Relaxed structures: Ge3C

Films of Ge3C with (11-20) faces were cut to different thicknesses. Each has the bulk's composition, and bare surfaces. Indices refer to the conventional cell of the ordered crystal (R-3m). On the cubic axes of the simpler crystal in which C and Ge aren't told apart, (11-20) is of the type {110}. The in-plane lattice was held at the bulk's, and all atoms relaxed.

Ge3C (R-3m), relaxed in r2SCAN:
{"group": "R-3m", "cell": {"a": 3.641, "c": 36.13}, "sites": [["C", "6c", 0, 0, 0.2172], ["Ge", "6c", 0, 0, 0.0332], ["Ge", "6c", 0, 0, 0.2723], ["Ge", "6c", 0, 0, 0.4659]]}

Ge3C (R-3m), relaxed in r2SCAN+D3(BJ)-ATM:
{"group": "R-3m", "cell": {"a": 3.63, "c": 36.04}, "sites": [["C", "6c", 0, 0, 0.2171], ["Ge", "6c", 0, 0, 0.0331], ["Ge", "6c", 0, 0, 0.2723], ["Ge", "6c", 0, 0, 0.4659]]}

The (11-20) surface of Ge3C (R-3m), 3.6 Å film, relaxed in r2SCAN:
16
Lattice="12.2254 -0.0117 0 -1.0784 6.2133 0 0 0 14.8133" pbc="T T F"
Ge 0.727 2.981 5.754
Ge 10.42 3.22 5.754
C 3.74 1.372 7.117
C 7.407 4.829 7.117
Ge 1.817 1.262 7.218
Ge 9.33 4.939 7.218
Ge 7.31 0.04 7.394
Ge 4.376 3.055 7.42
Ge 6.771 3.147 7.42
Ge 3.837 6.162 7.394
Ge 9.869 1.833 7.595
Ge 1.278 4.369 7.595
C 7.946 1.723 7.697
C 3.201 4.479 7.697
Ge 10.959 0.114 9.059
Ge 0.188 6.088 9.059

The (11-20) surface of Ge3C (R-3m), 3.6 Å film, relaxed in PBEsol:
16
Lattice="12.2438 -0.0002 0 -1.0741 6.1891 0 0 0 14.8133" pbc="T T F"
Ge 0.729 2.954 5.735
Ge 10.44 3.235 5.735
C 3.736 1.367 7.108
C 7.434 4.822 7.108
Ge 1.812 1.254 7.225
Ge 9.357 4.935 7.225
Ge 7.324 0.045 7.403
Ge 4.382 3.05 7.411
Ge 6.787 3.139 7.411
Ge 3.845 6.144 7.403
Ge 9.894 1.84 7.589
Ge 1.275 4.349 7.589
C 7.971 1.728 7.705
C 3.199 4.461 7.705
Ge 10.977 0.141 9.079
Ge 0.192 6.048 9.079

The (11-20) surface of Ge3C (R-3m), 5.4 Å film, relaxed in r2SCAN:
24
Lattice="12.2254 -0.0117 0 -1.0784 6.2133 0 0 0 16.6267" pbc="T T F"
Ge 10.437 2.681 5.888
Ge 0.71 3.521 5.888
Ge 1.923 1.517 6.736
Ge 9.224 4.685 6.736
Ge 7.39 0.211 6.905
Ge 3.757 5.991 6.905
C 3.737 1.394 7.558
C 7.41 4.808 7.558
Ge 11.088 0.132 8.313
C 7.892 1.582 8.313
Ge 9.785 2.284 8.313
Ge 4.429 3.066 8.313
Ge 6.718 3.136 8.313
Ge 1.362 3.918 8.313
C 3.255 4.619 8.313
Ge 0.059 6.07 8.313
C 3.737 1.394 9.068
C 7.41 4.808 9.068
Ge 7.39 0.211 9.721
Ge 3.757 5.991 9.721
Ge 1.923 1.517 9.89
Ge 9.224 4.685 9.89
Ge 10.437 2.681 10.739
Ge 0.71 3.521 10.739

The (11-20) surface of Ge3C (R-3m), 5.4 Å film, relaxed in PBEsol:
24
Lattice="12.2438 -0.0002 0 -1.0741 6.1891 0 0 0 16.6267" pbc="T T F"
Ge 10.467 2.655 5.895
Ge 0.702 3.534 5.895
Ge 1.92 1.513 6.741
Ge 9.25 4.676 6.741
Ge 7.407 0.216 6.903
Ge 3.762 5.973 6.903
C 3.736 1.39 7.561
C 7.433 4.798 7.561
Ge 11.103 0.177 8.313
C 7.91 1.581 8.313
Ge 9.786 2.323 8.313
Ge 4.438 3.065 8.313
Ge 6.731 3.124 8.313
Ge 1.384 3.865 8.313
C 3.26 4.608 8.313
Ge 0.067 6.012 8.313
C 3.736 1.39 9.065
C 7.433 4.798 9.065
Ge 7.407 0.216 9.723
Ge 3.762 5.973 9.723
Ge 1.92 1.513 9.885
Ge 9.25 4.676 9.885
Ge 10.467 2.655 10.731
Ge 0.702 3.534 10.731

The (11-20) surface of Ge3C (R-3m), 7.3 Å film, relaxed in r2SCAN:
32
Lattice="12.2254 -0.0117 0 -1.0784 6.2133 0 0 0 18.44" pbc="T T F"
Ge 10.447 2.631 5.752
Ge 0.7 3.571 5.752
Ge 2.026 1.661 6.6
Ge 9.121 4.541 6.6
C 3.899 1.571 7.02
C 7.248 4.631 7.02
Ge 7.342 0.053 7.077
Ge 3.805 6.149 7.077
Ge 9.757 2.014 8.143
Ge 1.39 4.188 8.143
Ge 1.187 0.058 8.2
Ge 9.96 6.144 8.2
C 7.832 1.507 8.318
C 3.315 4.694 8.318
Ge 4.36 2.877 8.375
Ge 6.787 3.325 8.375
Ge 7.326 0.218 10.065
C 3.854 1.588 10.122
C 7.293 4.614 10.122
Ge 3.821 5.983 10.065
Ge 10.499 3.037 10.24
Ge 0.648 3.165 10.24
Ge 1.929 1.081 10.297
Ge 9.218 5.12 10.297
C 7.788 1.524 11.42
Ge 4.345 3.042 11.363
Ge 6.802 3.159 11.363
C 3.359 4.677 11.42
Ge 9.66 1.434 11.84
Ge 1.487 4.768 11.84
Ge 1.239 0.464 12.688
Ge 9.908 5.737 12.688

The (11-20) surface of Ge3C (R-3m), 7.3 Å film, relaxed in PBEsol:
32
Lattice="12.2438 -0.0002 0 -1.0741 6.1891 0 0 0 18.44" pbc="T T F"
Ge 10.488 2.579 5.786
Ge 0.681 3.61 5.786
Ge 2.047 1.697 6.592
Ge 9.122 4.492 6.592
Ge 7.372 0.102 6.988
Ge 3.798 6.087 6.988
C 3.894 1.554 7.077
C 7.275 4.635 7.077
Ge 1.193 0.057 8.166
Ge 9.739 2.021 8.175
Ge 1.431 4.168 8.175
Ge 9.977 6.132 8.166
C 7.821 1.502 8.351
Ge 4.372 2.867 8.429
Ge 6.798 3.322 8.429
C 3.349 4.687 8.351
Ge 7.335 0.227 10.011
Ge 3.835 5.962 10.011
C 3.886 1.593 10.089
C 7.283 4.596 10.089
Ge 1.968 1.073 10.265
Ge 10.514 3.038 10.274
Ge 0.656 3.151 10.274
Ge 9.201 5.116 10.265
C 7.812 1.54 11.363
C 3.357 4.649 11.363
Ge 4.335 2.993 11.452
Ge 6.835 3.196 11.452
Ge 9.659 1.397 11.848
Ge 1.51 4.792 11.848
Ge 1.218 0.516 12.654
Ge 9.951 5.673 12.654

The (11-20) surface of Ge3C (R-3m), 9.1 Å film, relaxed in r2SCAN:
40
Lattice="12.2254 -0.0117 0 -1.0784 6.2133 0 0 0 20.2533" pbc="T T F"
Ge 10.445 2.516 5.714
Ge 0.702 3.686 5.714
Ge 2.123 1.831 6.493
Ge 9.024 4.37 6.493
Ge 7.458 0.138 6.82
Ge 3.689 6.064 6.82
C 3.889 1.577 7.127
C 7.258 4.624 7.127
Ge 1.202 0.186 8.065
Ge 9.681 1.85 8.093
Ge 1.466 4.351 8.093
Ge 9.945 6.016 8.065
C 7.741 1.405 8.462
Ge 4.361 2.889 8.496
Ge 6.786 3.313 8.496
C 3.406 4.797 8.462
Ge 7.364 0.236 10.127
Ge 1.954 1.279 10.127
C 3.897 1.7 10.127
Ge 10.501 2.899 10.127
Ge 0.646 3.302 10.127
C 7.25 4.501 10.127
Ge 9.193 4.923 10.127
Ge 3.783 5.966 10.127
C 7.741 1.405 11.791
Ge 4.361 2.889 11.757
Ge 6.786 3.313 11.757
C 3.406 4.797 11.791
Ge 1.202 0.186 12.188
Ge 9.681 1.85 12.161
Ge 1.466 4.351 12.161
Ge 9.945 6.016 12.188
C 3.889 1.577 13.126
C 7.258 4.624 13.126
Ge 7.458 0.138 13.433
Ge 3.689 6.064 13.433
Ge 2.123 1.831 13.76
Ge 9.024 4.37 13.76
Ge 10.445 2.516 14.539
Ge 0.702 3.686 14.539

The (11-20) surface of Ge3C (R-3m), 9.1 Å film, relaxed in PBEsol:
40
Lattice="12.2438 -0.0002 0 -1.0741 6.1891 0 0 0 20.2533" pbc="T T F"
Ge 10.479 2.474 5.72
Ge 0.691 3.715 5.72
Ge 2.132 1.855 6.481
Ge 9.037 4.333 6.481
Ge 7.468 0.163 6.829
Ge 3.701 6.026 6.829
C 3.887 1.564 7.149
C 7.283 4.625 7.149
Ge 1.212 0.192 8.049
Ge 9.957 5.997 8.049
Ge 9.672 1.864 8.091
Ge 1.497 4.325 8.091
C 7.742 1.417 8.475
Ge 4.369 2.881 8.509
Ge 6.8 3.308 8.509
C 3.428 4.772 8.475
Ge 7.372 0.242 10.127
Ge 1.971 1.264 10.127
C 3.914 1.688 10.127
Ge 10.52 2.895 10.127
Ge 0.65 3.294 10.127
C 7.256 4.501 10.127
Ge 9.199 4.925 10.127
Ge 3.798 5.947 10.127
Ge 4.369 2.881 11.745
Ge 6.8 3.308 11.745
C 7.742 1.417 11.778
C 3.428 4.772 11.778
Ge 1.212 0.192 12.204
Ge 9.672 1.864 12.162
Ge 1.497 4.325 12.162
Ge 9.957 5.997 12.204
C 3.887 1.564 13.105
C 7.283 4.625 13.105
Ge 7.468 0.163 13.425
Ge 3.701 6.026 13.425
Ge 2.132 1.855 13.773
Ge 9.037 4.333 13.773
Ge 10.479 2.474 14.533
Ge 0.691 3.715 14.533

The (11-20) surface of Ge3C (R-3m), 9.1 Å film, relaxed in r2SCAN+D3(BJ)-ATM:
40
Lattice="12.1931 -0.011 0 -1.0751 6.1948 0 0 0 20.2533" pbc="T T F"
Ge 10.417 2.493 5.718
Ge 0.701 3.691 5.718
Ge 2.112 1.831 6.49
Ge 9.006 4.353 6.49
Ge 7.45 0.144 6.805
Ge 3.668 6.04 6.805
C 3.876 1.575 7.131
C 7.242 4.609 7.131
Ge 1.198 0.189 8.068
Ge 9.658 1.845 8.103
Ge 1.46 4.338 8.103
Ge 9.92 5.995 8.068
C 7.719 1.402 8.468
Ge 4.349 2.882 8.502
Ge 6.769 3.301 8.502
C 3.399 4.782 8.468
Ge 7.343 0.236 10.127
Ge 1.949 1.272 10.127
C 3.888 1.692 10.127
Ge 10.475 2.894 10.127
Ge 0.643 3.29 10.127
C 7.23 4.492 10.127
Ge 9.169 4.912 10.127
Ge 3.775 5.948 10.127
C 7.719 1.402 11.786
Ge 4.349 2.882 11.752
Ge 6.769 3.301 11.752
C 3.399 4.782 11.786
Ge 1.198 0.189 12.185
Ge 9.658 1.845 12.151
Ge 1.46 4.338 12.151
Ge 9.92 5.995 12.185
C 3.876 1.575 13.122
C 7.242 4.609 13.122
Ge 7.45 0.144 13.448
Ge 3.668 6.04 13.448
Ge 2.112 1.831 13.764
Ge 9.006 4.353 13.764
Ge 10.417 2.493 14.536
Ge 0.701 3.691 14.536
